Relaxed structures from a DFT study of interstitial Zn in Ge (Fd-3m)

They can include metastable forms and reference structures, such as a clean host or a free molecule. Learned potentials proposed many of the starting structures, and made any amorphous part.

A periodic cell (Ge54Zn, charge +2), relaxed in r2SCAN:
55
Lattice="8.5147 -8.5147 0 8.5147 0 8.5147 0 -8.5147 8.5147" pbc="T T T"
Ge 7.803 -6.386 2.137
Ge 4.959 -3.564 2.126
Ge 2.052 -0.746 2.059
Ge 6.385 -7.806 3.548
Ge 9.231 -10.642 3.584
Ge 3.557 -4.977 3.553
Ge 4.956 -0.819 4.95
Ge 7.799 -9.22 4.957
Ge 4.974 -6.394 4.957
Ge 10.627 -6.4 5.007
Ge 2.142 -3.566 4.959
Ge 7.814 -3.581 4.968
Ge 9.253 -13.469 6.418
Ge 12.044 -10.682 6.424
Ge 6.426 -10.646 6.416
Ge 9.222 -7.85 6.422
Ge 3.564 -7.806 6.383
Ge 6.387 -4.984 6.384
Ge 7.824 -12.07 7.819
Ge 10.64 -9.256 7.823
Ge 4.976 -9.224 7.786
Ge 2.156 -6.395 7.798
Ge 7.803 -6.395 7.79
Ge 4.973 -3.579 7.801
Ge 7.769 -0.667 7.786
Ge 13.421 -6.338 7.856
Ge 10.523 -3.418 7.875
Ge 9.196 -16.286 9.199
Ge 6.403 -13.47 9.239
Ge 12.065 -13.487 9.239
Ge 3.577 -10.622 9.234
Ge 14.868 -10.609 9.189
Ge 6.422 -7.844 9.219
Ge 12.041 -7.831 9.241
Ge 9.213 -4.993 9.227
Ge 9.235 -10.667 9.253
Ge 7.822 -9.248 10.65
Ge 13.481 -9.226 10.649
Ge 4.997 -6.416 10.602
Ge 10.657 -6.38 10.642
Ge 7.857 -3.455 10.559
Ge 10.656 -12.083 10.651
Ge 12.043 -16.434 12.017
Ge 15.027 -13.448 11.992
Ge 6.415 -10.694 12.046
Ge 9.27 -7.839 12.043
Ge 9.245 -13.494 12.067
Ge 12.071 -10.665 12.059
Zn 13.362 -14.758 13.436
Ge 13.497 -12.048 13.507
Ge 10.677 -9.234 13.479
Ge 7.905 -6.379 13.453
Ge 14.863 -16.288 14.843
Ge 9.165 -10.582 14.865
Ge 11.948 -13.366 15.038

A periodic cell (Ge54Zn), relaxed in r2SCAN:
55
Lattice="8.5147 -8.5147 0 8.5147 0 8.5147 0 -8.5147 8.5147" pbc="T T T"
Ge 7.804 -6.389 2.118
Ge 4.967 -3.549 2.119
Ge 2.101 -0.738 2.07
Ge 6.386 -7.806 3.545
Ge 3.549 -4.968 3.546
Ge 9.224 -10.644 3.561
Ge 7.803 -9.225 4.959
Ge 4.968 -6.386 4.957
Ge 10.618 -6.384 4.96
Ge 2.13 -3.55 4.959
Ge 7.801 -3.554 4.962
Ge 4.97 -0.736 4.962
Ge 9.23 -13.485 6.394
Ge 12.063 -10.651 6.396
Ge 6.383 -10.638 6.395
Ge 3.552 -7.8 6.391
Ge 9.22 -7.807 6.395
Ge 6.384 -4.971 6.392
Ge 7.805 -12.063 7.796
Ge 4.969 -9.218 7.801
Ge 10.643 -9.228 7.799
Ge 2.133 -6.385 7.802
Ge 7.804 -6.386 7.803
Ge 13.479 -6.387 7.805
Ge 4.967 -3.553 7.804
Ge 10.579 -3.467 7.839
Ge 7.871 -0.77 7.831
Ge 9.226 -16.313 9.221
Ge 6.389 -13.48 9.231
Ge 12.057 -13.478 9.224
Ge 3.558 -10.638 9.225
Ge 9.224 -10.646 9.224
Ge 14.895 -10.643 9.224
Ge 6.394 -7.814 9.224
Ge 12.061 -7.808 9.229
Ge 9.224 -4.971 9.224
Ge 10.642 -12.06 10.643
Ge 7.81 -9.23 10.643
Ge 13.483 -9.226 10.632
Ge 4.963 -6.393 10.607
Ge 10.645 -6.383 10.63
Ge 7.823 -3.527 10.602
Ge 12.006 -16.376 12.027
Ge 14.948 -13.441 12.03
Ge 9.211 -13.475 12.062
Ge 6.393 -10.658 12.064
Ge 12.057 -10.629 12.065
Ge 9.243 -7.813 12.061
Zn 13.464 -14.898 13.516
Ge 13.473 -12.037 13.477
Ge 10.652 -9.218 13.474
Ge 7.837 -6.396 13.473
Ge 9.225 -10.638 14.893
Ge 14.951 -16.37 14.963
Ge 11.999 -13.427 14.975

A periodic cell (Ge54Zn, charge -1, atomic moments summing to 0.6 μB), relaxed in r2SCAN:
55
Lattice="8.5147 -8.5147 0 8.5147 0 8.5147 0 -8.5147 8.5147" pbc="T T T"
Ge 7.81 -6.387 2.107
Ge 4.971 -3.545 2.109
Ge 2.11 -0.731 2.071
Ge 6.39 -7.808 3.539
Ge 3.549 -4.965 3.539
Ge 9.226 -10.643 3.559
Ge 4.976 -6.38 4.948
Ge 7.807 -9.223 4.959
Ge 10.618 -6.379 4.954
Ge 2.134 -3.546 4.958
Ge 7.806 -3.549 4.952
Ge 4.977 -0.734 4.956
Ge 9.23 -13.486 6.392
Ge 12.063 -10.653 6.399
Ge 6.381 -10.639 6.394
Ge 3.555 -7.798 6.384
Ge 9.218 -7.808 6.399
Ge 6.388 -4.969 6.391
Ge 7.807 -12.061 7.794
Ge 4.975 -9.21 7.797
Ge 10.643 -9.228 7.797
Ge 2.141 -6.379 7.797
Ge 7.806 -6.386 7.799
Ge 13.478 -6.388 7.801
Ge 4.968 -3.551 7.798
Ge 10.575 -3.463 7.841
Ge 7.877 -0.779 7.837
Ge 9.231 -16.314 9.216
Ge 6.384 -13.486 9.224
Ge 12.056 -13.477 9.23
Ge 3.559 -10.636 9.22
Ge 9.22 -10.649 9.225
Ge 14.891 -10.649 9.229
Ge 6.393 -7.814 9.231
Ge 12.056 -7.81 9.232
Ge 9.218 -4.973 9.229
Ge 10.637 -12.06 10.636
Ge 7.809 -9.234 10.637
Ge 13.482 -9.225 10.632
Ge 4.967 -6.388 10.611
Ge 10.643 -6.381 10.631
Ge 7.818 -3.529 10.611
Ge 12.01 -16.373 12.042
Ge 14.941 -13.443 12.047
Ge 9.203 -13.48 12.066
Ge 6.389 -10.667 12.069
Ge 12.049 -10.634 12.065
Ge 9.234 -7.818 12.062
Zn 13.463 -14.906 13.529
Ge 13.468 -12.034 13.482
Ge 10.654 -9.212 13.471
Ge 7.835 -6.397 13.477
Ge 9.225 -10.639 14.891
Ge 14.952 -16.379 14.975
Ge 11.992 -13.43 14.982

A periodic cell (Ge54Zn, charge +1, atomic moments summing to 0.6 μB), relaxed in r2SCAN:
55
Lattice="8.5147 -8.5147 0 8.5147 0 8.5147 0 -8.5147 8.5147" pbc="T T T"
Ge 2.072 -0.761 2.048
Ge 7.802 -6.389 2.126
Ge 4.969 -3.554 2.13
Ge 6.386 -7.808 3.546
Ge 3.554 -4.973 3.55
Ge 9.229 -10.644 3.577
Ge 7.798 -9.223 4.959
Ge 4.972 -6.391 4.955
Ge 10.606 -6.403 4.97
Ge 2.139 -3.558 4.959
Ge 7.801 -3.56 4.963
Ge 4.958 -0.746 4.962
Ge 9.239 -13.472 6.405
Ge 12.053 -10.659 6.407
Ge 6.406 -10.64 6.411
Ge 3.558 -7.802 6.384
Ge 9.216 -7.831 6.413
Ge 6.385 -4.976 6.386
Ge 7.816 -12.065 7.811
Ge 4.974 -9.216 7.794
Ge 10.64 -9.241 7.813
Ge 2.146 -6.387 7.795
Ge 7.797 -6.392 7.797
Ge 13.466 -6.377 7.827
Ge 4.969 -3.564 7.797
Ge 10.568 -3.463 7.848
Ge 7.842 -0.74 7.819
Ge 9.217 -16.296 9.21
Ge 6.396 -13.473 9.237
Ge 12.059 -13.478 9.231
Ge 9.228 -10.653 9.243
Ge 3.577 -10.642 9.223
Ge 14.88 -10.631 9.209
Ge 6.404 -7.825 9.232
Ge 12.051 -7.82 9.236
Ge 9.228 -4.992 9.22
Ge 10.645 -12.07 10.646
Ge 7.814 -9.235 10.649
Ge 13.48 -9.226 10.641
Ge 4.973 -6.397 10.614
Ge 10.65 -6.387 10.642
Ge 7.858 -3.488 10.566
Ge 11.995 -16.402 12.014
Ge 14.986 -13.418 12.008
Ge 9.218 -13.479 12.061
Ge 6.396 -10.657 12.064
Ge 12.059 -10.644 12.061
Ge 9.241 -7.818 12.061
Zn 13.419 -14.837 13.468
Ge 13.492 -12.034 13.484
Ge 10.659 -9.222 13.475
Ge 7.846 -6.381 13.472
Ge 14.926 -16.344 14.939
Ge 9.211 -10.626 14.88
Ge 11.988 -13.418 14.984

A periodic cell (Ge128Zn, charge +2), relaxed in r2SCAN:
129
Lattice="11.353 -11.353 0 11.353 0 11.353 0 -11.353 11.353" pbc="T T T"
Ge 10.646 -9.222 2.134
Ge 7.8 -6.39 2.133
Ge 4.957 -3.537 2.124
Ge 2.115 -0.716 2.11
Ge 12.055 -13.473 3.544
Ge 9.221 -10.641 3.546
Ge 3.551 -4.967 3.546
Ge 6.387 -7.807 3.555
Ge 2.127 -3.544 4.946
Ge 4.88 -0.759 4.893
Ge 10.64 -12.059 4.96
Ge 7.807 -9.226 4.964
Ge 13.47 -9.222 4.969
Ge 4.966 -6.386 4.961
Ge 10.637 -6.384 4.967
Ge 7.796 -3.56 4.96
Ge 12.081 -16.301 6.404
Ge 9.225 -13.478 6.386
Ge 14.884 -13.498 6.404
Ge 6.39 -10.645 6.385
Ge 12.057 -10.646 6.387
Ge 3.558 -7.809 6.386
Ge 9.225 -7.81 6.386
Ge 6.388 -4.978 6.386
Ge 10.647 -14.888 7.801
Ge 7.809 -12.062 7.798
Ge 13.469 -12.068 7.802
Ge 4.975 -9.228 7.8
Ge 10.641 -9.229 7.799
Ge 16.281 -9.233 7.831
Ge 2.143 -6.389 7.797
Ge 7.808 -6.394 7.801
Ge 13.477 -6.398 7.805
Ge 4.969 -3.563 7.798
Ge 10.648 -3.564 7.802
Ge 7.797 -0.787 7.788
Ge 12.086 -19.14 9.245
Ge 14.904 -16.325 9.23
Ge 6.391 -13.475 9.222
Ge 12.063 -13.485 9.241
Ge 17.718 -13.508 9.248
Ge 3.554 -10.643 9.221
Ge 9.225 -10.647 9.223
Ge 6.391 -7.812 9.224
Ge 12.055 -7.811 9.223
Ge 9.223 -4.974 9.222
Ge 9.256 -16.307 9.251
Ge 14.884 -10.678 9.254
Ge 7.805 -14.891 10.638
Ge 13.486 -14.908 10.643
Ge 4.97 -12.06 10.637
Ge 10.641 -12.062 10.641
Ge 2.144 -9.225 10.641
Ge 7.809 -9.229 10.638
Ge 13.47 -9.225 10.64
Ge 4.973 -6.393 10.636
Ge 10.641 -6.389 10.637
Ge 7.805 -3.564 10.642
Ge 13.449 -3.514 10.637
Ge 10.66 -17.735 10.653
Ge 16.312 -12.082 10.655
Ge 19.124 -9.196 10.693
Ge 16.214 -6.277 10.72
Ge 10.652 -0.716 10.667
Ge 12.061 -21.976 12.061
Ge 14.91 -19.156 12.064
Ge 9.244 -19.14 12.076
Ge 6.402 -16.295 12.083
Ge 12.078 -16.322 12.077
Ge 17.735 -16.331 12.065
Ge 3.543 -13.474 12.052
Ge 9.236 -13.489 12.065
Ge 14.897 -13.5 12.078
Ge 20.557 -13.48 12.059
Ge 12.067 -10.657 12.066
Ge 17.717 -10.667 12.079
Ge 6.391 -10.646 12.059
Ge 9.226 -7.812 12.058
Ge 14.878 -7.821 12.08
Ge 12.056 -4.963 12.051
Ge 13.489 -17.751 13.484
Ge 10.65 -14.908 13.481
Ge 16.328 -14.911 13.484
Ge 7.807 -12.069 13.465
Ge 13.485 -12.072 13.483
Ge 19.156 -12.067 13.488
Ge 4.976 -9.229 13.472
Ge 10.649 -9.225 13.466
Ge 16.323 -9.219 13.487
Ge 7.809 -6.396 13.471
Ge 13.477 -6.373 13.476
Ge 10.652 -3.531 13.46
Ge 14.867 -21.973 14.873
Ge 17.731 -19.151 14.898
Ge 12.058 -19.149 14.908
Ge 9.223 -16.321 14.898
Ge 14.898 -16.322 14.899
Ge 20.554 -16.284 14.868
Ge 6.395 -13.485 14.891
Ge 12.073 -13.497 14.905
Ge 17.728 -13.481 14.907
Ge 9.255 -10.675 14.879
Ge 14.9 -10.645 14.897
Ge 12.069 -7.814 14.888
Ge 10.701 -6.291 16.239
Ge 16.318 -17.739 16.312
Ge 13.489 -14.91 16.325
Ge 19.156 -14.89 16.32
Ge 10.657 -12.078 16.313
Ge 16.319 -12.057 16.318
Ge 7.826 -9.244 16.267
Ge 13.494 -9.216 16.311
Ge 17.7 -22.092 17.681
Ge 14.903 -19.153 17.729
Ge 20.678 -19.112 17.667
Ge 12.068 -16.331 17.738
Ge 17.731 -16.323 17.726
Ge 9.246 -13.516 17.716
Ge 14.911 -13.488 17.735
Ge 12.095 -10.667 17.715
Zn 19.049 -20.45 19.118
Ge 10.718 -9.216 19.134
Ge 19.166 -17.702 19.177
Ge 16.331 -14.897 19.156
Ge 13.499 -12.068 19.153
Ge 20.578 -21.999 20.562
Ge 14.855 -16.274 20.556
Ge 12.042 -13.461 20.554
Ge 17.639 -19.062 20.698

A periodic cell (Ge128Zn, charge +2), relaxed in r2SCAN:
129
Lattice="11.353 -11.353 0 11.353 0 11.353 0 -11.353 11.353" pbc="T T T"
Ge 10.641 -9.226 2.138
Ge 7.798 -6.391 2.137
Ge 4.959 -3.537 2.136
Ge 2.125 -0.718 2.122
Ge 12.058 -13.477 3.545
Ge 3.549 -4.968 3.546
Ge 9.223 -10.644 3.551
Ge 6.388 -7.809 3.556
Ge 4.901 -0.764 4.908
Ge 10.644 -12.062 4.968
Ge 7.807 -9.229 4.972
Ge 13.473 -9.224 4.967
Ge 4.967 -6.385 4.964
Ge 10.637 -6.39 4.969
Ge 7.804 -3.561 4.965
Ge 2.128 -3.546 4.956
Ge 12.079 -16.3 6.399
Ge 9.223 -13.478 6.383
Ge 14.884 -13.496 6.399
Ge 6.386 -10.643 6.383
Ge 12.06 -10.643 6.384
Ge 3.558 -7.809 6.383
Ge 9.222 -7.808 6.385
Ge 6.39 -4.977 6.384
Ge 10.644 -14.888 7.806
Ge 7.808 -12.058 7.801
Ge 13.468 -12.066 7.807
Ge 4.972 -9.227 7.806
Ge 10.64 -9.227 7.802
Ge 16.269 -9.22 7.817
Ge 2.14 -6.391 7.799
Ge 7.808 -6.391 7.807
Ge 13.47 -6.387 7.805
Ge 4.968 -3.562 7.8
Ge 10.645 -3.559 7.806
Ge 7.803 -0.766 7.797
Ge 12.079 -19.141 9.236
Ge 9.246 -16.307 9.243
Ge 14.902 -16.325 9.222
Ge 6.388 -13.473 9.216
Ge 12.063 -13.484 9.237
Ge 17.72 -13.5 9.237
Ge 14.885 -10.666 9.244
Ge 3.553 -10.643 9.221
Ge 9.225 -10.643 9.219
Ge 6.389 -7.808 9.219
Ge 12.055 -7.808 9.217
Ge 9.224 -4.972 9.221
Ge 7.802 -14.889 10.638
Ge 13.487 -14.908 10.642
Ge 4.971 -12.06 10.64
Ge 10.64 -12.06 10.642
Ge 2.14 -9.224 10.642
Ge 7.806 -9.226 10.638
Ge 13.469 -9.223 10.641
Ge 4.971 -6.39 10.635
Ge 10.641 -6.39 10.641
Ge 7.806 -3.559 10.643
Ge 10.654 -17.735 10.652
Ge 16.316 -12.073 10.652
Ge 19.151 -9.221 10.686
Ge 16.232 -6.298 10.724
Ge 13.472 -3.538 10.65
Ge 10.678 -0.744 10.685
Ge 12.071 -21.98 12.068
Ge 14.905 -19.152 12.057
Ge 9.239 -19.141 12.072
Ge 6.4 -16.294 12.082
Ge 12.073 -16.318 12.065
Ge 17.733 -16.323 12.057
Ge 3.552 -13.476 12.054
Ge 9.235 -13.489 12.057
Ge 14.898 -13.492 12.064
Ge 20.562 -13.49 12.068
Ge 12.068 -10.655 12.059
Ge 17.721 -10.66 12.075
Ge 6.389 -10.641 12.055
Ge 9.223 -7.809 12.054
Ge 14.875 -7.819 12.082
Ge 12.056 -4.97 12.054
Ge 13.483 -17.746 13.482
Ge 10.645 -14.909 13.481
Ge 16.324 -14.903 13.482
Ge 7.807 -12.067 13.466
Ge 13.487 -12.068 13.481
Ge 19.159 -12.063 13.491
Ge 4.968 -9.225 13.471
Ge 10.646 -9.226 13.467
Ge 16.321 -9.219 13.491
Ge 7.806 -6.389 13.47
Ge 13.47 -6.378 13.488
Ge 10.65 -3.545 13.476
Ge 14.883 -21.98 14.88
Ge 12.059 -19.152 14.899
Ge 17.722 -19.141 14.885
Ge 9.226 -16.325 14.895
Ge 14.893 -16.315 14.888
Ge 20.559 -16.301 14.879
Ge 6.403 -13.488 14.891
Ge 12.071 -13.493 14.889
Ge 17.73 -13.479 14.899
Ge 9.251 -10.671 14.877
Ge 14.902 -10.647 14.894
Ge 12.069 -7.821 14.89
Ge 16.311 -17.732 16.307
Ge 13.485 -14.904 16.32
Ge 19.157 -14.892 16.32
Ge 10.657 -12.077 16.31
Ge 16.321 -12.057 16.32
Ge 7.816 -9.231 16.261
Ge 13.493 -9.223 16.318
Ge 10.701 -6.314 16.259
Ge 17.694 -22.061 17.678
Ge 14.89 -19.138 17.719
Ge 20.648 -19.108 17.672
Ge 12.061 -16.321 17.728
Ge 17.718 -16.309 17.717
Ge 9.243 -13.501 17.716
Ge 14.901 -13.48 17.727
Ge 12.081 -10.663 17.716
Zn 19.074 -20.48 19.13
Ge 10.697 -9.224 19.149
Ge 19.151 -17.691 19.167
Ge 16.32 -14.889 19.158
Ge 13.493 -12.064 19.159
Ge 20.61 -22.033 20.592
Ge 14.874 -16.293 20.556
Ge 12.065 -13.483 20.56
Ge 17.654 -19.078 20.673

A periodic cell (Ge128Zn), relaxed in r2SCAN:
129
Lattice="11.353 -11.353 0 11.353 0 11.353 0 -11.353 11.353" pbc="T T T"
Ge 10.646 -9.228 2.137
Ge 7.803 -6.385 2.137
Ge 4.965 -3.549 2.136
Ge 2.128 -0.712 2.134
Ge 12.06 -13.479 3.554
Ge 9.223 -10.643 3.553
Ge 6.386 -7.806 3.553
Ge 3.549 -4.969 3.554
Ge 4.917 -0.763 4.922
Ge 10.642 -12.063 4.975
Ge 7.804 -9.226 4.974
Ge 13.474 -9.228 4.967
Ge 4.968 -6.389 4.974
Ge 10.642 -6.386 4.971
Ge 2.127 -3.55 4.97
Ge 7.803 -3.556 4.969
Ge 12.074 -16.309 6.387
Ge 9.223 -13.48 6.393
Ge 14.885 -13.496 6.387
Ge 6.384 -10.644 6.391
Ge 12.06 -10.643 6.392
Ge 3.549 -7.807 6.392
Ge 9.223 -7.805 6.389
Ge 6.385 -4.969 6.392
Ge 10.649 -14.9 7.808
Ge 7.804 -12.062 7.814
Ge 13.478 -12.069 7.808
Ge 4.968 -9.226 7.814
Ge 10.642 -9.223 7.812
Ge 16.284 -9.225 7.808
Ge 2.133 -6.383 7.808
Ge 7.807 -6.388 7.812
Ge 13.476 -6.383 7.812
Ge 4.962 -3.553 7.807
Ge 10.646 -3.554 7.812
Ge 7.805 -0.747 7.807
Ge 12.077 -19.151 9.235
Ge 9.232 -16.306 9.236
Ge 14.899 -16.32 9.226
Ge 6.384 -13.48 9.231
Ge 12.063 -13.483 9.227
Ge 17.73 -13.497 9.234
Ge 14.886 -10.653 9.234
Ge 3.549 -10.644 9.231
Ge 9.224 -10.643 9.229
Ge 6.386 -7.805 9.229
Ge 12.061 -7.805 9.23
Ge 9.224 -4.97 9.23
Ge 13.482 -14.904 10.647
Ge 10.644 -12.065 10.648
Ge 16.319 -12.066 10.65
Ge 4.967 -6.386 10.647
Ge 10.645 -17.74 10.65
Ge 7.803 -14.899 10.652
Ge 4.967 -12.063 10.653
Ge 2.132 -9.228 10.653
Ge 7.805 -9.226 10.65
Ge 13.478 -9.226 10.652
Ge 19.157 -9.225 10.68
Ge 10.644 -6.388 10.652
Ge 16.265 -6.333 10.703
Ge 7.807 -3.554 10.651
Ge 13.481 -3.548 10.652
Ge 10.692 -0.761 10.697
Ge 12.074 -21.996 12.08
Ge 9.23 -19.151 12.08
Ge 14.898 -19.156 12.065
Ge 6.385 -16.306 12.081
Ge 12.062 -16.32 12.068
Ge 17.736 -16.318 12.066
Ge 3.547 -13.482 12.068
Ge 9.225 -13.484 12.066
Ge 14.899 -13.484 12.066
Ge 20.575 -13.496 12.079
Ge 6.386 -10.643 12.068
Ge 12.064 -10.647 12.067
Ge 17.73 -10.65 12.08
Ge 9.223 -7.806 12.067
Ge 14.885 -7.806 12.079
Ge 12.061 -4.968 12.068
Ge 13.481 -17.741 13.488
Ge 10.642 -14.904 13.488
Ge 16.318 -14.903 13.489
Ge 7.804 -12.07 13.483
Ge 13.482 -12.066 13.488
Ge 19.16 -12.067 13.49
Ge 4.96 -9.227 13.482
Ge 10.649 -9.225 13.483
Ge 16.316 -9.223 13.49
Ge 7.806 -6.382 13.482
Ge 13.482 -6.386 13.488
Ge 10.645 -3.548 13.488
Ge 14.886 -21.996 14.893
Ge 12.059 -19.158 14.904
Ge 17.729 -19.151 14.888
Ge 9.221 -16.321 14.903
Ge 14.898 -16.322 14.906
Ge 20.575 -16.306 14.892
Ge 6.387 -13.496 14.892
Ge 12.062 -13.485 14.905
Ge 17.737 -13.481 14.902
Ge 9.233 -10.654 14.889
Ge 14.9 -10.644 14.901
Ge 12.075 -7.807 14.891
Ge 16.318 -17.74 16.325
Ge 13.481 -14.903 16.327
Ge 19.16 -14.894 16.32
Ge 10.646 -12.066 16.324
Ge 16.319 -12.063 16.324
Ge 7.806 -9.227 16.285
Ge 13.488 -9.225 16.32
Ge 10.692 -6.341 16.275
Ge 17.688 -22.048 17.686
Ge 14.883 -19.151 17.734
Ge 20.623 -19.11 17.69
Ge 12.061 -16.32 17.743
Ge 17.73 -16.303 17.733
Ge 9.232 -13.498 17.733
Ge 14.899 -13.482 17.742
Ge 12.079 -10.651 17.733
Zn 19.147 -20.574 19.178
Ge 19.157 -17.703 19.162
Ge 16.316 -14.896 19.166
Ge 13.487 -12.067 19.166
Ge 10.68 -9.225 19.16
Ge 20.63 -22.05 20.629
Ge 17.677 -19.098 20.635
Ge 14.884 -16.305 20.578
Ge 12.075 -13.495 20.578

A periodic cell (Ge128Zn, charge +1, atomic moments summing to 0.6 μB), relaxed in r2SCAN:
129
Lattice="11.353 -11.353 0 11.353 0 11.353 0 -11.353 11.353" pbc="T T T"
Ge 10.641 -9.227 2.143
Ge 7.8 -6.386 2.143
Ge 4.96 -3.547 2.136
Ge 2.123 -0.713 2.13
Ge 12.058 -13.478 3.553
Ge 9.219 -10.641 3.559
Ge 6.385 -7.806 3.559
Ge 3.548 -4.97 3.554
Ge 4.903 -0.766 4.912
Ge 10.64 -12.063 4.972
Ge 7.803 -9.225 4.979
Ge 13.47 -9.23 4.97
Ge 4.965 -6.388 4.974
Ge 10.639 -6.39 4.973
Ge 7.799 -3.559 4.97
Ge 2.128 -3.548 4.963
Ge 12.077 -16.303 6.397
Ge 9.221 -13.477 6.394
Ge 14.883 -13.497 6.397
Ge 6.385 -10.644 6.393
Ge 12.054 -10.645 6.393
Ge 3.552 -7.808 6.393
Ge 9.222 -7.806 6.392
Ge 6.385 -4.974 6.392
Ge 10.646 -14.892 7.808
Ge 7.806 -12.059 7.813
Ge 13.472 -12.067 7.808
Ge 4.971 -9.226 7.812
Ge 10.637 -9.227 7.812
Ge 16.274 -9.228 7.811
Ge 2.139 -6.382 7.806
Ge 7.803 -6.394 7.812
Ge 13.469 -6.389 7.813
Ge 4.962 -3.56 7.806
Ge 10.641 -3.559 7.813
Ge 7.801 -0.756 7.806
Ge 12.083 -19.144 9.238
Ge 9.239 -16.303 9.242
Ge 14.9 -16.32 9.234
Ge 6.387 -13.476 9.23
Ge 12.062 -13.483 9.233
Ge 17.722 -13.501 9.238
Ge 14.882 -10.659 9.242
Ge 3.553 -10.643 9.229
Ge 9.225 -10.646 9.232
Ge 6.385 -7.807 9.232
Ge 12.053 -7.809 9.229
Ge 9.219 -4.974 9.227
Ge 10.649 -17.738 10.649
Ge 10.644 -12.065 10.65
Ge 2.138 -9.227 10.65
Ge 7.805 -9.229 10.646
Ge 4.968 -6.388 10.648
Ge 10.639 -6.389 10.649
Ge 7.804 -3.558 10.649
Ge 7.803 -14.893 10.651
Ge 13.48 -14.904 10.65
Ge 4.967 -12.063 10.651
Ge 16.315 -12.07 10.652
Ge 13.472 -9.225 10.65
Ge 19.155 -9.222 10.692
Ge 16.252 -6.321 10.71
Ge 13.476 -3.544 10.653
Ge 10.686 -0.755 10.696
Ge 12.071 -21.984 12.076
Ge 14.899 -19.152 12.067
Ge 9.236 -19.142 12.082
Ge 6.392 -16.303 12.082
Ge 12.062 -16.32 12.07
Ge 17.732 -16.319 12.067
Ge 3.547 -13.479 12.067
Ge 9.229 -13.484 12.068
Ge 14.896 -13.486 12.069
Ge 20.563 -13.492 12.076
Ge 12.063 -10.65 12.068
Ge 17.721 -10.656 12.082
Ge 6.388 -10.645 12.064
Ge 9.221 -7.81 12.063
Ge 14.881 -7.814 12.082
Ge 12.056 -4.968 12.064
Ge 13.481 -17.74 13.489
Ge 10.644 -14.904 13.49
Ge 16.318 -14.902 13.489
Ge 7.805 -12.067 13.479
Ge 13.483 -12.065 13.489
Ge 19.158 -12.062 13.494
Ge 4.965 -9.227 13.475
Ge 10.647 -9.225 13.476
Ge 16.317 -9.221 13.496
Ge 7.807 -6.385 13.476
Ge 13.479 -6.38 13.487
Ge 10.647 -3.543 13.482
Ge 14.883 -21.985 14.885
Ge 12.06 -19.155 14.905
Ge 17.726 -19.146 14.887
Ge 9.225 -16.32 14.906
Ge 14.896 -16.317 14.905
Ge 20.566 -16.302 14.885
Ge 6.393 -13.493 14.891
Ge 12.065 -13.486 14.904
Ge 17.733 -13.48 14.905
Ge 9.24 -10.659 14.887
Ge 14.9 -10.647 14.906
Ge 12.073 -7.813 14.89
Ge 16.316 -17.738 16.32
Ge 13.481 -14.902 16.328
Ge 19.161 -14.891 16.322
Ge 10.649 -12.069 16.322
Ge 16.321 -12.061 16.327
Ge 7.808 -9.227 16.278
Ge 13.491 -9.22 16.322
Ge 10.7 -6.323 16.264
Ge 17.681 -22.061 17.682
Ge 14.883 -19.146 17.728
Ge 20.644 -19.1 17.68
Ge 12.059 -16.322 17.739
Ge 17.724 -16.304 17.728
Ge 9.235 -13.5 17.728
Ge 14.9 -13.48 17.74
Ge 12.081 -10.656 17.727
Zn 19.119 -20.536 19.148
Ge 19.161 -17.694 19.162
Ge 16.319 -14.891 19.166
Ge 13.489 -12.064 19.167
Ge 10.69 -9.222 19.158
Ge 20.619 -22.039 20.62
Ge 14.88 -16.301 20.569
Ge 12.068 -13.491 20.572
Ge 17.672 -19.093 20.651

A periodic cell (Ge54Zn, charge +2), relaxed in HSE06:
55
Lattice="8.5147 -8.5147 0 8.5147 0 8.5147 0 -8.5147 8.5147" pbc="T T T"
Ge 2.042 -0.765 2.049
Ge 7.8 -6.382 2.135
Ge 4.965 -3.557 2.13
Ge 6.384 -7.804 3.549
Ge 9.229 -10.642 3.599
Ge 3.557 -4.976 3.551
Ge 7.793 -9.216 4.963
Ge 4.972 -6.391 4.956
Ge 10.604 -6.408 4.986
Ge 2.145 -3.565 4.958
Ge 7.806 -3.565 4.964
Ge 4.957 -0.776 4.952
Ge 9.246 -13.469 6.411
Ge 12.047 -10.667 6.414
Ge 6.422 -10.642 6.424
Ge 3.561 -7.807 6.38
Ge 9.216 -7.846 6.428
Ge 6.387 -4.98 6.382
Ge 7.826 -12.069 7.816
Ge 10.642 -9.252 7.819
Ge 4.972 -9.219 7.79
Ge 2.151 -6.393 7.788
Ge 7.796 -6.392 7.792
Ge 4.972 -3.57 7.791
Ge 7.806 -0.706 7.815
Ge 13.454 -6.367 7.851
Ge 10.554 -3.456 7.862
Ge 9.204 -16.278 9.207
Ge 6.403 -13.464 9.24
Ge 12.061 -13.482 9.228
Ge 3.579 -10.636 9.231
Ge 14.861 -10.621 9.203
Ge 6.417 -7.839 9.226
Ge 12.04 -7.83 9.241
Ge 9.222 -5.001 9.226
Ge 9.238 -10.666 9.254
Ge 10.657 -12.082 10.648
Ge 7.821 -9.246 10.644
Ge 4.986 -6.403 10.597
Ge 10.653 -6.387 10.645
Ge 7.874 -3.453 10.554
Ge 13.477 -9.222 10.65
Ge 12.013 -16.42 12.004
Ge 15.012 -13.423 11.99
Ge 9.247 -7.83 12.05
Ge 9.231 -13.482 12.065
Ge 6.406 -10.668 12.053
Ge 12.059 -10.654 12.061
Zn 13.383 -14.783 13.433
Ge 13.502 -12.028 13.494
Ge 10.662 -9.226 13.476
Ge 7.871 -6.378 13.461
Ge 14.907 -16.328 14.904
Ge 9.192 -10.609 14.872
Ge 11.976 -13.4 15.013
